Relaxed structures from a DFT study of H on F's site in YOF (R-3m)

They can include metastable forms and reference structures, such as a clean host or a free molecule. Learned potentials proposed many of the starting structures, and made any amorphous part.

A periodic cell (F43HO44Y44, charge -1, atomic moments summing to 0.6 μB), relaxed in r2SCAN:
132
Lattice="-1.8981 -1.0959 12.5995 -11.3886 2.1917 -6.2998 3.7962 -10.9587 -6.2998" pbc="T T T"
O -7.594 -8.768 -10.307
O -5.695 -7.67 -8.594
O -7.595 -4.393 -8.592
Y -7.594 -8.768 -8.024
Y -3.799 -8.767 -8.032
Y -5.698 -5.48 -8.032
F -1.893 -9.866 -6.998
F -7.595 -6.603 -6.982
F -3.79 -6.568 -6.998
F -9.491 -3.285 -6.992
H -7.594 -8.767 -5.591
F -3.785 -8.767 -5.638
F -0.005 -8.765 -5.62
F -9.498 -5.469 -5.634
F -5.691 -5.466 -5.638
F -1.887 -5.468 -5.63
F -7.594 -2.195 -5.623
F -9.493 1.096 -5.62
Y -1.917 -9.864 -4.572
Y 1.895 -9.863 -4.575
Y -3.777 -6.558 -4.578
Y -0.001 -6.578 -4.567
Y -9.481 -3.302 -4.57
Y -5.704 -3.3 -4.574
Y -7.595 0 -4.578
Y -5.775 -9.816 -4.547
Y -7.594 -6.666 -4.545
O -1.892 -7.67 -4.016
O 1.897 -7.674 -4.012
O -5.619 -7.625 -4.046
O -7.593 -4.387 -4.017
O -3.792 -4.371 -4.019
O -9.489 -1.098 -4.016
O -5.699 -1.096 -4.02
O -5.653 -9.887 -2.272
O -1.892 -9.859 -2.298
O 1.895 -9.862 -2.297
O -3.788 -6.568 -2.294
O 0.002 -6.576 -2.293
O -7.593 -6.526 -2.27
O -9.497 -3.283 -2.296
O -5.687 -3.283 -2.3
O -1.897 -3.292 -2.296
O -11.389 -0.003 -2.298
O -7.599 0.005 -2.295
O -3.803 0.003 -2.301
Y -9.457 -7.691 -1.774
Y -5.73 -7.691 -1.776
Y -1.907 -7.667 -1.743
Y 1.896 -7.674 -1.73
Y -7.591 -4.374 -1.748
Y -3.797 -4.388 -1.745
Y 0.005 -4.377 -1.74
Y -9.493 -1.095 -1.735
Y -5.695 -1.095 -1.749
Y -1.907 -1.1 -1.749
F -7.593 -8.767 -0.659
F -3.792 -8.763 -0.69
F -0.009 -8.762 -0.694
F -9.496 -5.476 -0.687
F -5.687 -5.473 -0.688
F -1.894 -5.474 -0.685
F -7.585 -2.187 -0.697
F -3.802 -2.193 -0.687
F -0.001 -2.199 -0.686
F -9.515 1.108 -0.684
F -0.015 -10.959 0.663
F -9.495 -7.674 0.679
F -5.697 -7.668 0.678
F -1.912 -7.658 0.677
F -7.591 -4.381 0.68
F -3.793 -4.38 0.683
F 0.001 -4.384 0.683
F -9.485 -1.107 0.663
F -5.695 -1.094 0.676
F -1.9 -1.096 0.683
Y -7.595 -8.768 1.731
Y -3.806 -8.767 1.722
Y -0.024 -8.755 1.723
Y -9.49 -5.488 1.724
Y -5.699 -5.478 1.72
Y -1.899 -5.472 1.731
Y -11.39 -2.215 1.722
Y -7.603 -2.176 1.725
Y -3.797 -2.187 1.729
Y 0.005 -2.193 1.725
O -5.699 -9.863 2.286
O -1.912 -9.862 2.281
O 1.82 -9.818 2.256
O -7.595 -6.577 2.286
O -3.8 -6.571 2.284
O -0.006 -6.566 2.286
O -9.489 -3.301 2.282
O -5.693 -3.283 2.281
O -1.898 -3.284 2.287
O -11.391 -0.086 2.253
O -7.598 0.003 2.281
O -3.8 0.001 2.283
O -3.802 -8.765 4.001
O -0.01 -8.763 4.006
O -5.701 -5.479 3.997
O -1.903 -5.476 4.004
O -11.389 -2.199 4.005
O -7.596 -2.199 3.996
O -3.792 -2.187 4.006
Y -11.39 0.041 4.524
Y -1.894 -9.861 4.556
Y -3.799 -6.574 4.555
Y 0.001 -6.583 4.557
Y -9.498 -3.284 4.556
Y -5.698 -3.287 4.554
Y -1.897 -3.285 4.568
Y -7.587 -0.004 4.55
Y -3.796 0.003 4.565
F -0.011 -10.956 5.612
F -1.907 -7.671 5.608
F -7.594 -4.376 5.6
F -3.808 -4.384 5.598
F -0.003 -4.392 5.604
F -9.492 -1.106 5.61
F -5.697 -1.103 5.601
F -1.876 -1.083 5.616
F -0.007 -6.592 6.975
F -5.698 -3.286 6.971
F -1.909 -3.297 6.962
F -7.595 0 6.977
Y -3.79 -4.363 8.028
Y -5.682 -1.098 8.025
Y -1.821 -1.049 8.054
O -1.904 -5.486 8.585
O -3.795 -2.187 8.581
O -1.943 -1.121 10.329

A periodic cell (F43HO44Y44, charge +1, atomic moments summing to 0.7 μB), relaxed in r2SCAN:
132
Lattice="-1.8981 -1.0959 12.5995 -11.3886 2.1917 -6.2998 3.7962 -10.9587 -6.2998" pbc="T T T"
O -7.586 -8.766 -10.337
O -5.683 -7.67 -8.611
O -7.587 -4.427 -8.548
Y -7.587 -8.766 -8.128
Y -3.79 -8.753 -8.024
Y -5.677 -5.487 -8.024
F -1.89 -9.863 -6.973
F -3.805 -6.59 -6.965
F -9.491 -3.269 -6.993
F -7.588 -6.758 -6.877
F -3.789 -8.806 -5.603
F 0.007 -8.769 -5.606
F -9.464 -5.452 -5.609
F -5.716 -5.462 -5.603
F -1.898 -5.498 -5.61
F -7.591 -2.188 -5.608
F -9.486 1.1 -5.625
H -7.588 -8.762 -5.165
Y -1.869 -9.873 -4.553
Y 1.895 -9.856 -4.581
Y -3.796 -6.586 -4.577
Y 0.006 -6.58 -4.561
Y -9.498 -3.264 -4.557
Y -7.605 0.007 -4.551
Y -7.59 -6.467 -4.526
Y -5.691 -3.265 -4.549
O -5.759 -7.715 -4.07
O -1.902 -7.675 -4.006
O 1.906 -7.668 -4.008
O -3.805 -4.402 -4.005
O -7.595 -4.333 -3.974
O -9.493 -1.09 -4.004
O -5.718 -1.081 -3.978
O -5.673 -9.879 -2.275
O -1.875 -9.865 -2.271
O 1.901 -9.858 -2.313
O -7.589 -6.555 -2.278
O -3.833 -6.606 -2.316
O 0.004 -6.585 -2.287
O -9.5 -3.273 -2.274
O -5.687 -3.281 -2.274
O -1.904 -3.308 -2.28
O -11.39 -0.005 -2.312
O -3.804 -0.001 -2.273
O -7.636 0.024 -2.242
Y -9.472 -7.682 -1.728
Y -5.705 -7.684 -1.726
Y -1.903 -7.676 -1.734
Y 1.891 -7.678 -1.73
Y -7.59 -4.359 -1.698
Y -3.806 -4.398 -1.726
Y 0.001 -4.387 -1.737
Y -9.507 -1.097 -1.72
Y -5.705 -1.089 -1.706
Y -1.92 -1.117 -1.704
F -7.587 -8.77 -0.701
F -3.79 -8.77 -0.677
F 0.023 -8.773 -0.669
F -9.484 -5.476 -0.672
F -5.691 -5.485 -0.676
F -1.912 -5.502 -0.693
F -7.591 -2.193 -0.67
F -3.797 -2.2 -0.669
F 0.004 -2.203 -0.686
F -9.657 1.185 -0.568
F -0.003 -10.989 0.698
F -9.477 -7.67 0.674
F -5.692 -7.676 0.678
F -1.884 -7.683 0.691
F -7.576 -4.378 0.708
F -3.792 -4.392 0.695
F -0.006 -4.391 0.684
F -9.457 -1.099 0.705
F -5.689 -1.107 0.702
F -1.896 -1.102 0.691
Y -7.573 -8.759 1.724
Y -3.789 -8.77 1.742
Y 0.006 -8.768 1.72
Y -9.484 -5.488 1.748
Y -5.681 -5.483 1.749
Y -1.896 -5.487 1.738
Y -11.383 -2.202 1.728
Y -0.002 -2.205 1.718
Y -7.568 -2.218 1.762
Y -3.781 -2.197 1.754
Y -9.396 1.033 1.777
O 1.968 -9.902 2.228
O -11.385 0.061 2.235
O -5.687 -9.863 2.296
O -1.886 -9.863 2.298
O -7.585 -6.573 2.298
O -3.789 -6.583 2.3
O 0.008 -6.585 2.293
O -9.488 -3.302 2.311
O -5.665 -3.292 2.326
O -1.895 -3.298 2.298
O -7.545 -0.03 2.33
O -3.784 -0.008 2.3
O -3.793 -8.773 4.021
O 0.046 -8.79 3.984
O -5.688 -5.493 4.026
O -1.885 -5.482 4.019
O -11.384 -2.161 3.987
O -7.584 -2.209 4.031
O -3.749 -2.173 4.061
Y -1.887 -9.868 4.568
Y -3.783 -6.58 4.572
Y 0.012 -6.587 4.567
Y -9.486 -3.294 4.581
Y -5.678 -3.295 4.592
Y -1.879 -3.301 4.575
Y -11.384 0.005 4.572
Y -7.566 -0.018 4.603
Y -3.782 0.012 4.579
F 0.004 -10.958 5.616
F -1.872 -7.685 5.608
F -7.585 -4.386 5.624
F -3.796 -4.397 5.626
F 0.002 -4.367 5.636
F -9.489 -1.103 5.624
F -5.69 -1.103 5.63
F -1.727 -0.998 5.731
F 0.006 -6.566 6.99
F -5.705 -3.288 7.007
F -1.926 -3.283 6.995
F -7.59 -0.005 7.001
Y -3.81 -4.41 8.045
Y -1.986 -1.156 8.075
Y -5.717 -1.099 8.054
O -1.892 -5.48 8.592
O -3.837 -2.222 8.623
O -1.912 -1.111 10.323

A periodic cell (F21HO22Y22, charge +2), relaxed in HSE06:
66
Lattice="7.5924 -6.5752 0 -7.5924 -2.1917 6.2998 -1.8981 -7.6711 -6.2998" pbc="T T T"
F 0.006 -8.794 -5.612
Y 3.755 -13.147 -4.553
Y -1.914 -9.857 -4.593
Y 1.858 -9.868 -4.546
O -1.923 -7.667 -4.053
O -0.01 -10.995 -4.024
O 3.738 -10.949 -3.981
O 1.861 -7.702 -3.965
O -0.167 -13.236 -2.395
O -1.895 -9.879 -2.338
O 5.663 -9.917 -2.255
O -3.844 -6.583 -2.314
O -0.019 -6.573 -2.309
O 1.791 -9.865 -2.232
O -5.666 -9.817 -2.23
Y -1.932 -7.674 -1.852
Y -0.071 -11.021 -1.774
Y 0.004 -4.392 -1.755
Y 3.717 -10.963 -1.738
Y -3.78 -10.942 -1.709
Y -5.749 -7.658 -1.748
Y 1.866 -7.679 -1.711
Y 5.67 -7.685 -1.73
F -5.673 -12.085 -0.73
F 1.817 -12.125 -0.724
F 3.78 -8.774 -0.705
F 0.006 -2.144 -0.75
F -1.911 -12.043 -0.64
F -7.625 -8.761 -0.648
F 1.84 -5.525 -0.647
F -3.556 -8.678 -0.522
F -0.297 -8.576 -0.465
F -1.919 -5.771 -0.51
F -1.95 -14.231 0.706
F -3.849 -10.966 0.7
F 0.036 -10.976 0.672
F 1.896 -7.761 0.717
F -5.697 -7.729 0.692
F 5.665 -7.679 0.679
F -3.839 -4.375 0.657
F 3.773 -4.396 0.661
F -0.076 -4.316 0.67
H -0.175 -6.707 0.762
Y -7.6 -8.775 1.748
O -0.222 -6.7 1.726
Y -5.696 -5.551 1.74
Y 1.944 -5.441 1.677
Y -2.04 -5.305 1.744
Y -1.944 -12.077 1.776
Y 0.083 -8.992 1.775
Y -3.888 -8.847 1.787
Y 3.781 -8.728 1.757
O -3.744 -6.631 2.234
O -1.912 -9.855 2.276
O -7.615 -6.573 2.284
O 3.755 -6.551 2.293
O -1.949 -3.225 2.327
O 1.956 -9.944 2.355
O -3.833 -8.785 4.027
O 0.015 -8.694 3.963
O -5.673 -5.548 4.001
O -1.818 -5.501 3.957
Y -3.775 -6.6 4.535
Y -5.66 -3.312 4.591
Y -0.037 -6.607 4.739
F -1.92 -7.69 5.615

A periodic cell (F21HO22Y22, charge +1, net moment 1 μB), relaxed in HSE06:
66
Lattice="7.5924 -6.5752 0 -7.5924 -2.1917 6.2998 -1.8981 -7.6711 -6.2998" pbc="T T T"
F 0 -8.766 -5.623
Y 3.771 -13.129 -4.59
Y -1.887 -9.851 -4.596
Y 1.871 -9.876 -4.558
O -1.91 -7.653 -4.056
O -0.005 -10.979 -4.026
O 3.775 -10.935 -4.007
O 1.859 -7.699 -3.988
O -0.047 -13.167 -2.338
O -1.883 -9.853 -2.341
O 1.846 -9.859 -2.258
O 5.693 -9.882 -2.3
O -5.644 -9.821 -2.254
O -3.814 -6.564 -2.344
O -0.006 -6.559 -2.341
Y -1.904 -7.653 -1.856
Y -0.031 -10.976 -1.759
Y -5.71 -7.643 -1.762
Y 0.021 -4.387 -1.772
Y 3.773 -10.955 -1.748
Y -3.769 -10.928 -1.72
Y 1.865 -7.671 -1.722
Y 5.696 -7.677 -1.75
F -5.698 -12.064 -0.696
F 1.893 -12.086 -0.706
F -1.884 -12.021 -0.677
F -7.601 -8.755 -0.703
F 3.799 -8.773 -0.701
F 1.873 -5.492 -0.685
F 0.029 -2.209 -0.728
F -3.594 -8.656 -0.568
F -0.189 -8.645 -0.571
F -1.908 -5.658 -0.598
F -1.924 -14.221 0.661
F -3.829 -10.948 0.682
F 0.063 -10.942 0.683
F -5.689 -7.707 0.685
F 1.902 -7.713 0.69
F 5.699 -7.663 0.65
F -3.782 -4.372 0.676
F -0.029 -4.363 0.677
F 3.791 -4.397 0.655
H -1.882 -7.645 1.2
Y -1.903 -12.061 1.724
Y -7.601 -8.753 1.705
Y 3.819 -8.739 1.741
Y -5.666 -5.5 1.714
Y 1.881 -5.485 1.702
Y -3.88 -8.836 1.773
Y 0.098 -8.841 1.775
Y -1.896 -5.364 1.761
O -1.894 -9.819 2.24
O -3.706 -6.627 2.22
O -0.079 -6.628 2.214
O 1.968 -9.888 2.327
O -7.588 -6.557 2.264
O 3.776 -6.563 2.276
O -1.894 -3.235 2.305
O -3.825 -8.789 4.01
O 0.03 -8.792 4.004
O -5.651 -5.524 3.963
O -1.887 -5.437 4.005
Y -3.768 -6.588 4.543
Y -0.018 -6.598 4.54
Y -5.65 -3.305 4.576
F -1.896 -7.674 5.564

A periodic cell (F21HO22Y22), relaxed in HSE06:
66
Lattice="7.5924 -6.5752 0 -7.5924 -2.1917 6.2998 -1.8981 -7.6711 -6.2998" pbc="T T T"
F 0 -8.766 -5.614
Y 3.795 -13.149 -4.559
Y -1.9 -9.864 -4.562
Y 1.894 -9.86 -4.559
O -0.002 -10.96 -4.007
O 3.793 -10.954 -4.004
O -1.899 -7.671 -4.004
O 1.896 -7.672 -4.002
O -0.001 -13.151 -2.302
O -5.687 -9.858 -2.293
O -1.897 -9.866 -2.303
O 1.89 -9.86 -2.292
O 5.696 -9.869 -2.296
O -3.798 -6.572 -2.303
O 0.003 -6.572 -2.299
Y -3.792 -10.961 -1.746
Y -0.005 -10.961 -1.745
Y 3.792 -10.958 -1.743
Y -5.693 -7.668 -1.744
Y -1.898 -7.672 -1.743
Y 1.899 -7.666 -1.745
Y 5.695 -7.67 -1.746
Y 0.006 -4.384 -1.746
F -5.694 -12.053 -0.692
F -1.9 -12.058 -0.691
F 1.898 -12.055 -0.693
F -7.595 -8.767 -0.693
F 3.797 -8.764 -0.694
F -3.767 -8.75 -0.674
F -0.027 -8.748 -0.675
F -1.901 -5.513 -0.676
F 1.902 -5.479 -0.693
F 0.003 -2.189 -0.695
F -1.9 -14.246 0.687
F -3.799 -10.958 0.685
F 0.001 -10.958 0.681
F -5.697 -7.673 0.683
F 1.9 -7.672 0.685
F 5.695 -7.671 0.682
F -3.796 -4.379 0.682
F 0.002 -4.383 0.678
F 3.796 -4.384 0.684
H -1.902 -7.671 0.755
Y -1.899 -12.057 1.738
Y -7.591 -8.765 1.741
Y -3.785 -8.76 1.736
Y -0.013 -8.757 1.735
Y 3.798 -8.768 1.742
Y -5.694 -5.477 1.736
Y -1.896 -5.494 1.733
Y 1.902 -5.479 1.737
O -1.898 -9.861 2.286
O 1.901 -9.863 2.294
O -7.592 -6.571 2.292
O -3.791 -6.577 2.284
O -0.002 -6.576 2.285
O 3.797 -6.574 2.294
O -1.897 -3.287 2.294
O -3.795 -8.764 4.004
O -0.002 -8.765 4.001
O -5.69 -5.482 3.996
O -1.898 -5.481 4
Y -3.793 -6.575 4.553
Y -0.001 -6.576 4.553
Y -5.694 -3.285 4.552
F -1.897 -7.671 5.61

A periodic cell (F21HO22Y22, charge -1, net moment 1 μB), relaxed in HSE06:
66
Lattice="7.5924 -6.5752 0 -7.5924 -2.1917 6.2998 -1.8981 -7.6711 -6.2998" pbc="T T T"
F -0.002 -8.764 -5.612
Y 3.799 -13.156 -4.553
Y -1.912 -9.876 -4.566
Y 1.904 -9.846 -4.561
O 3.788 -10.963 -3.999
O 0.004 -10.948 -4.009
O -1.897 -7.674 -4.003
O 1.897 -7.672 -4.003
O 0.009 -13.145 -2.297
O -1.893 -9.866 -2.302
O 1.893 -9.865 -2.289
O 5.695 -9.879 -2.289
O -5.686 -9.849 -2.291
O -3.796 -6.573 -2.296
O -0.004 -6.571 -2.299
Y 5.694 -7.626 -1.781
Y -0.005 -10.966 -1.743
Y 3.802 -10.953 -1.732
Y -3.795 -10.945 -1.744
Y -5.702 -7.666 -1.736
Y -1.896 -7.67 -1.743
Y 1.886 -7.673 -1.74
Y 0.003 -4.377 -1.737
F -5.704 -12.054 -0.689
F -1.89 -12.061 -0.691
F 1.901 -12.053 -0.695
F -7.593 -8.763 -0.693
F -0.037 -8.75 -0.677
F 3.804 -8.77 -0.696
F -3.76 -8.743 -0.673
F -1.898 -5.517 -0.672
F 1.898 -5.47 -0.689
F -0.003 -2.189 -0.688
F -1.904 -14.263 0.681
F -3.806 -10.967 0.674
F 0.002 -10.959 0.668
F -5.704 -7.677 0.671
H -1.897 -7.669 0.741
F 1.909 -7.674 0.671
F 5.696 -7.668 0.683
F -3.798 -4.373 0.671
F 0 -4.371 0.675
F 3.81 -4.378 0.68
Y -1.902 -12.085 1.732
Y -7.576 -8.772 1.736
Y 3.794 -8.779 1.735
Y -5.722 -5.452 1.736
Y 1.926 -5.465 1.727
Y -3.718 -8.719 1.769
Y -0.078 -8.718 1.77
Y -1.9 -5.568 1.768
O -1.9 -9.954 2.265
O 1.9 -9.852 2.295
O -7.597 -6.584 2.292
O 3.807 -6.577 2.294
O -3.874 -6.528 2.263
O 0.077 -6.528 2.263
O -1.902 -3.285 2.294
O -3.845 -8.794 4.027
O 0.046 -8.794 4.025
O -5.704 -5.482 4.004
O -1.897 -5.423 4.028
Y -3.757 -6.597 4.514
Y -0.04 -6.6 4.514
Y -5.682 -3.298 4.549
F -1.899 -7.673 5.636

A periodic cell (F21HO22Y22, charge -2), relaxed in HSE06:
66
Lattice="7.5924 -6.5752 0 -7.5924 -2.1917 6.2998 -1.8981 -7.6711 -6.2998" pbc="T T T"
F -0.009 -8.763 -5.597
Y -1.923 -9.883 -4.558
Y 3.8 -13.16 -4.529
Y 1.909 -9.84 -4.549
O 3.784 -10.969 -3.982
O 0.005 -10.939 -3.998
O -1.898 -7.676 -3.989
O 1.876 -7.685 -3.987
O 0.016 -13.142 -2.286
O -1.886 -9.861 -2.286
O 1.891 -9.876 -2.268
O 5.699 -9.889 -2.276
O -5.682 -9.84 -2.271
O -3.796 -6.572 -2.273
O -0.013 -6.569 -2.28
O 3.701 -6.631 -2.237
Y -0.011 -10.979 -1.727
Y -3.794 -10.93 -1.727
Y 3.814 -10.941 -1.711
Y -5.716 -7.666 -1.716
Y -1.897 -7.667 -1.726
Y 1.872 -7.681 -1.722
Y 0.008 -4.367 -1.719
F -5.711 -12.051 -0.664
F -1.884 -12.059 -0.67
F 1.905 -12.056 -0.682
F -7.591 -8.762 -0.67
F -0.045 -8.752 -0.659
F 3.81 -8.777 -0.679
F -3.753 -8.737 -0.654
F -1.897 -5.52 -0.652
F 1.891 -5.468 -0.668
F -0.001 -2.192 -0.666
F -1.909 -14.272 0.696
F -3.816 -10.975 0.682
F 0.011 -10.966 0.668
F -5.713 -7.683 0.675
F 1.921 -7.678 0.676
F 5.699 -7.662 0.694
F -3.799 -4.367 0.673
F 0.001 -4.359 0.685
F 3.817 -4.376 0.694
H -1.883 -7.662 0.752
Y -1.903 -12.1 1.744
Y -7.567 -8.771 1.746
Y 3.793 -8.784 1.744
Y 1.941 -5.457 1.735
Y -3.676 -8.694 1.811
Y -0.119 -8.694 1.815
Y -1.9 -5.617 1.812
Y -5.733 -5.442 1.753
O -1.9 -10 2.248
O -3.912 -6.507 2.245
O 0.118 -6.504 2.246
O 1.917 -9.855 2.308
O -7.6 -6.592 2.302
O 3.815 -6.577 2.309
O -1.903 -3.265 2.31
O -5.707 -5.487 4.018
O 0.093 -8.822 4.062
O -1.898 -5.368 4.065
Y -1.896 -9.758 4.489
Y -3.705 -6.629 4.485
Y -0.095 -6.633 4.485
Y -5.667 -3.313 4.559
F -1.902 -7.674 5.689

A periodic cell (F21HO22Y22, charge +1, net moment 1 μB), relaxed in HSE06:
66
Lattice="7.5924 -6.5752 0 -7.5924 -2.1917 6.2998 -1.8981 -7.6711 -6.2998" pbc="T T T"
F 0 -8.766 -5.619
Y 3.769 -13.128 -4.587
Y -1.887 -9.852 -4.593
Y 1.87 -9.875 -4.556
O -1.911 -7.653 -4.055
O -0.005 -10.981 -4.025
O 3.773 -10.933 -4.003
O 1.858 -7.698 -3.986
O -0.049 -13.168 -2.334
O -1.883 -9.852 -2.338
O 1.841 -9.857 -2.254
O 5.693 -9.879 -2.299
O -5.646 -9.822 -2.253
O -3.816 -6.563 -2.342
O -0.008 -6.557 -2.34
Y -1.906 -7.652 -1.855
Y -0.033 -10.979 -1.758
Y -5.71 -7.644 -1.76
Y 0.021 -4.385 -1.771
Y 3.771 -10.953 -1.746
Y -3.77 -10.928 -1.718
Y 1.864 -7.669 -1.721
Y 5.695 -7.676 -1.747
F -5.698 -12.063 -0.692
F 1.894 -12.085 -0.704
F -1.887 -12.022 -0.676
F -7.603 -8.755 -0.7
F 3.798 -8.772 -0.7
F 1.873 -5.491 -0.685
F 0.029 -2.208 -0.724
F -3.604 -8.66 -0.573
F -0.197 -8.637 -0.562
F -1.912 -5.653 -0.598
F -1.925 -14.22 0.666
F -3.827 -10.948 0.685
F 0.06 -10.94 0.681
F -5.692 -7.705 0.686
F 1.901 -7.712 0.69
F 5.697 -7.665 0.655
F -3.784 -4.37 0.681
F -0.03 -4.365 0.677
F 3.793 -4.396 0.657
H -1.895 -7.647 1.07
Y -1.905 -12.058 1.727
Y -7.603 -8.752 1.707
Y 3.819 -8.74 1.743
Y -5.665 -5.499 1.716
Y 1.878 -5.487 1.706
Y -3.884 -8.837 1.776
Y 0.098 -8.839 1.779
Y -1.895 -5.363 1.765
O -1.895 -9.811 2.241
O -3.703 -6.63 2.218
O -0.081 -6.628 2.217
O 1.966 -9.888 2.329
O -7.588 -6.555 2.265
O 3.774 -6.563 2.278
O -1.894 -3.236 2.308
O -3.825 -8.788 4.012
O 0.028 -8.791 4.007
O -5.648 -5.523 3.965
O -1.888 -5.44 4.008
Y -3.768 -6.588 4.545
Y -0.018 -6.598 4.543
Y -5.651 -3.304 4.578
F -1.897 -7.676 5.568

A periodic cell (F21HO22Y22, charge +2), relaxed in DD-RSH-CAM:
66
Lattice="7.5924 -6.5752 0 -7.5924 -2.1917 6.2998 -1.8981 -7.6711 -6.2998" pbc="T T T"
F 0.005 -8.795 -5.612
Y 3.756 -13.148 -4.551
Y -1.915 -9.859 -4.592
Y 1.857 -9.867 -4.548
O -0.008 -10.996 -4.025
O 3.736 -10.949 -3.981
O -1.922 -7.668 -4.049
O 1.862 -7.702 -3.965
O -0.168 -13.237 -2.395
O -1.896 -9.881 -2.339
O 5.663 -9.917 -2.257
O -3.844 -6.583 -2.315
O -0.018 -6.572 -2.31
O 1.79 -9.865 -2.235
O -5.667 -9.816 -2.232
Y -0.073 -11.023 -1.777
Y -1.93 -7.674 -1.849
Y 0.005 -4.391 -1.756
Y 3.714 -10.961 -1.74
Y -3.78 -10.945 -1.711
Y -5.751 -7.658 -1.749
Y 1.867 -7.678 -1.712
Y 5.67 -7.686 -1.73
F 0.006 -2.143 -0.752
F -5.675 -12.084 -0.734
F 1.815 -12.127 -0.728
F 3.78 -8.774 -0.708
F -1.91 -12.044 -0.639
F -7.627 -8.759 -0.645
F 1.84 -5.526 -0.645
F -3.556 -8.682 -0.522
F -0.296 -8.573 -0.462
F -1.918 -5.772 -0.507
F -1.952 -14.231 0.707
F -3.85 -10.966 0.701
F 0.037 -10.971 0.675
F 1.898 -7.762 0.717
F -5.699 -7.728 0.695
F 5.664 -7.679 0.679
F -3.836 -4.378 0.658
F 3.774 -4.397 0.662
F -0.076 -4.314 0.67
H -0.168 -6.703 0.771
Y -7.601 -8.776 1.75
O -0.217 -6.697 1.721
Y -5.697 -5.549 1.74
Y 1.948 -5.439 1.675
Y -2.039 -5.306 1.743
Y -1.945 -12.078 1.777
Y 0.083 -8.99 1.775
Y -3.891 -8.848 1.787
Y 3.779 -8.727 1.756
O -3.747 -6.628 2.236
O -1.911 -9.858 2.279
O -7.614 -6.573 2.285
O 3.756 -6.55 2.293
O -1.953 -3.229 2.325
O 1.952 -9.943 2.355
O -3.833 -8.785 4.024
O 0.016 -8.691 3.963
O -5.673 -5.549 3.999
O -1.816 -5.503 3.957
Y -3.774 -6.6 4.535
Y -5.661 -3.312 4.59
Y -0.036 -6.607 4.747
F -1.918 -7.689 5.616

A periodic cell (F21HO22Y22, charge +1, net moment 1 μB), relaxed in DD-RSH-CAM:
66
Lattice="7.5924 -6.5752 0 -7.5924 -2.1917 6.2998 -1.8981 -7.6711 -6.2998" pbc="T T T"
F -0.001 -8.767 -5.622
Y 3.77 -13.128 -4.592
Y 1.869 -9.878 -4.559
Y -1.886 -9.85 -4.597
O -1.911 -7.652 -4.057
O -0.005 -10.98 -4.025
O 3.774 -10.934 -4.006
O 1.857 -7.701 -3.986
O -0.048 -13.167 -2.339
O -1.883 -9.852 -2.344
O 1.845 -9.86 -2.26
O 5.693 -9.882 -2.301
O -5.644 -9.82 -2.255
O -3.814 -6.564 -2.348
O -0.007 -6.559 -2.344
Y -1.905 -7.653 -1.862
Y -0.032 -10.978 -1.76
Y 5.696 -7.676 -1.75
Y -5.711 -7.642 -1.763
Y 0.023 -4.387 -1.773
Y 3.771 -10.955 -1.749
Y -3.768 -10.927 -1.718
Y 1.863 -7.671 -1.721
F -5.699 -12.063 -0.697
F 1.894 -12.088 -0.706
F -1.884 -12.017 -0.677
F -7.601 -8.754 -0.703
F 3.799 -8.774 -0.702
F 1.87 -5.494 -0.684
F 0.03 -2.21 -0.728
F -3.591 -8.656 -0.566
F -0.19 -8.643 -0.569
F -1.909 -5.661 -0.597
F 5.699 -7.663 0.649
F -1.925 -14.219 0.661
F -3.83 -10.947 0.684
F 0.067 -10.941 0.686
F -5.69 -7.708 0.689
F 1.902 -7.715 0.693
F -3.78 -4.372 0.679
F -0.031 -4.362 0.681
F 3.791 -4.398 0.654
H -1.878 -7.639 1.188
Y -1.902 -12.06 1.724
Y -7.602 -8.753 1.703
Y 3.821 -8.738 1.74
Y -5.662 -5.502 1.715
Y 1.878 -5.486 1.702
Y -3.887 -8.84 1.776
Y 0.106 -8.846 1.779
Y -1.895 -5.355 1.764
O -1.894 -9.818 2.242
O -3.702 -6.629 2.221
O -0.083 -6.63 2.214
O 1.972 -9.889 2.331
O -7.587 -6.557 2.266
O 3.775 -6.562 2.277
O -1.894 -3.232 2.307
O -3.829 -8.791 4.009
O 0.034 -8.794 4.003
O -5.65 -5.525 3.963
O -1.886 -5.433 4.004
Y -3.767 -6.589 4.542
Y -0.018 -6.599 4.54
Y -5.648 -3.306 4.58
F -1.896 -7.673 5.559

A periodic cell (F21HO22Y22), relaxed in DD-RSH-CAM:
66
Lattice="7.5924 -6.5752 0 -7.5924 -2.1917 6.2998 -1.8981 -7.6711 -6.2998" pbc="T T T"
F 0.001 -8.767 -5.612
Y 3.795 -13.149 -4.559
Y -1.899 -9.864 -4.56
Y 1.897 -9.858 -4.559
O 0.001 -10.96 -4.006
O 3.793 -10.955 -4.003
O -1.898 -7.669 -4.007
O 1.893 -7.673 -4.001
O -0.004 -13.151 -2.304
O -5.688 -9.856 -2.295
O -1.898 -9.865 -2.301
O 1.89 -9.86 -2.294
O 5.694 -9.868 -2.296
O -3.8 -6.572 -2.304
O 0.002 -6.57 -2.304
Y -1.898 -7.668 -1.758
Y -3.795 -10.962 -1.748
Y -0.004 -10.96 -1.747
Y 3.791 -10.957 -1.745
Y -5.696 -7.667 -1.747
Y 1.9 -7.666 -1.747
Y 5.695 -7.671 -1.741
Y 0.004 -4.382 -1.747
F -5.694 -12.055 -0.694
F -1.899 -12.056 -0.693
F 1.897 -12.056 -0.695
F -7.595 -8.766 -0.696
F 3.797 -8.765 -0.697
F -3.767 -8.749 -0.679
F -0.03 -8.747 -0.678
F -1.901 -5.512 -0.678
F 1.899 -5.478 -0.695
F 0.004 -2.19 -0.696
F -1.899 -14.244 0.69
F -3.797 -10.959 0.684
F 0.002 -10.96 0.682
F -5.697 -7.673 0.683
H -1.888 -7.671 0.747
F 1.9 -7.672 0.685
F 5.695 -7.671 0.686
F -3.797 -4.379 0.682
F 0 -4.381 0.681
F 3.795 -4.384 0.688
Y -1.899 -12.055 1.741
Y -7.59 -8.768 1.739
Y -3.795 -8.767 1.74
Y 0.003 -8.769 1.742
Y 3.798 -8.766 1.74
Y -5.694 -5.477 1.738
Y -1.9 -5.478 1.741
Y 1.897 -5.48 1.736
O -1.897 -9.859 2.292
O 1.909 -9.867 2.301
O -7.592 -6.574 2.293
O -3.791 -6.579 2.287
O -0.007 -6.58 2.288
O 3.794 -6.573 2.295
O -1.898 -3.279 2.297
O -3.792 -8.765 4.001
O -0.001 -8.767 4.002
O -5.691 -5.483 3.996
O -1.897 -5.483 4.003
Y -3.794 -6.576 4.554
Y -0.001 -6.578 4.554
Y -5.692 -3.287 4.553
F -1.897 -7.67 5.609
